Relaxed structures: MnFeGe2

The Mn and Fe atoms of MnFeGe2 were arranged in different patterns on the sites that they share. All patterns used one cell of 16 atoms with 8 of these sites, and the atoms and the lattice relaxed.

MnFeGe2 (P4/mmm), P4/mmm order with 67% unlike pairs, spin-polarized, relaxed in PBEsol (VASP):
{"group": "P4/mmm", "cell": {"a": 4.071, "c": 2.859}, "sites": [["Fe", "1c", 0.5, 0.5, 0], ["Ge", "2e", 0, 0.5, 0.5], ["Mn", "1a", 0, 0, 0]]}

MnFeGe2 (Cmmm), spin-polarized, relaxed in PBEsol (VASP):
{"group": "Cmmm", "cell": {"a": 5.741, "b": 11.524, "c": 2.862}, "sites": [["Fe", "4i", 0, 0.3764, 0], ["Ge", "4f", 0.25, 0.25, 0.5], ["Ge", "4h", 0.2488, 0.5, 0.5], ["Mn", "4i", 0, 0.1257, 0]]}

MnFeGe2 (P4/mmm), P4/mmm order with 33% unlike pairs, spin-polarized, relaxed in PBEsol (VASP):
{"group": "P4/mmm", "cell": {"a": 2.87, "c": 5.753}, "sites": [["Fe", "1b", 0, 0, 0.5], ["Ge", "2h", 0.5, 0.5, 0.2511], ["Mn", "1a", 0, 0, 0]]}
